Computed properties of ZrVCN (Pmma)

This crystal was modelled from ZrNbCN (Pmma; itself made from NbN by substitution) by replacing Nb by V.

Structure relaxed by r2SCAN in our DFT code. Relaxed separately: the hybrid HSE06 (our DFT code), PBEsol (our DFT code) and the hybrid HSE03+SOC (our DFT code).

Computing times, on virtual CPUs of a shared AMD EPYC server
Method | k-points | One run
r2SCAN (our DFT code) | 7×12×7 | 48 s on 1 CPU
r2SCAN (VASP) | 7×12×7 | not given
PBEsol (our DFT code) | 7×12×7 | 37 s on 1 CPU
r2SCAN-L (VASP) | 7×12×7 | not given
TPSS (VASP) | 7×12×7 | not given
HSE06 (our DFT code) | 7×11×7 | 44 s on 6 CPUs
HSE03+SOC (our DFT code) | 7×11×7 | 2.2 min on 16 CPUs
PBEsol+DMFT (w2dynamics) | 12×6×6 | not given
One run is the wall time to compute the 8-atom cell from scratch, at fixed geometry with those k-points, plus any analysis of its bands, orbitals and charges, which differs between methods. DMFT's k-points and times are for primitive cells, which can have fewer atoms, and one run covers its bands and all the iterations of its loop.

The formation energy's elemental references include diamond-cubic C. HSE06 tends to make a metal's bands too wide and its moments too large, so a GGA is often nearer to measurement. HSE03+SOC tends to make a metal's bands too wide and its moments too large, so a GGA is often nearer to measurement. HSE03 is the screened hybrid HSE with about the range that was first printed for it, which is shorter than HSE06's. The density of states is a broadened average over interpolated bands, and can be 20% or more from the value at the Fermi level itself.

Property | Method and value
Formation energy (eV/atom) | r2SCAN gives −0.998, HSE06 gives −0.927, PBEsol gives −0.959
Volume per atom (Å³) | r2SCAN gives 10.78, HSE06 gives 10.57, PBEsol gives 10.52, HSE03+SOC gives 10.59
Density of states within 0.4 eV of E_F (states/eV per atom) | r2SCAN gives 0.49, HSE06 gives 0.32, PBEsol gives 0.51, HSE03+SOC gives 0.37

It has no band gap in r2SCAN, and the states at the Fermi level are mainly V d. It has none in HSE06 or HSE03+SOC either. Dynamical mean-field theory (PBEsol+DMFT in w2dynamics; U = 5.8 eV and J = 0.64 eV on V d; a static U of 6 eV on N p) describes the paramagnet at 600 K. Such results depend on U and J, and some true Mott insulators stay metals. The paramagnet is a Fermi liquid. It has a mass enhancement of 1.3 and no large unscreened d moment.

At 0 K, PBEsol finds no imaginary vibration at the zone centre, though the machine-learned potential SevenNet-0 finds it unstable, with imaginary vibration at the zone centre (down to 147i cm⁻¹).

{"space_group": "Pmma (No. 51)", "abc_angstrom": [5.286, 3.032, 5.379], "angles": [90, 90, 90], "sites": [["C", "2d", 0, 0.5, 0.5], ["N", "2a", 0, 0, 0], ["Zr", "2f", 0.25, 0.5, 0.1563], ["V", "2e", 0.25, 0, 0.6442]]}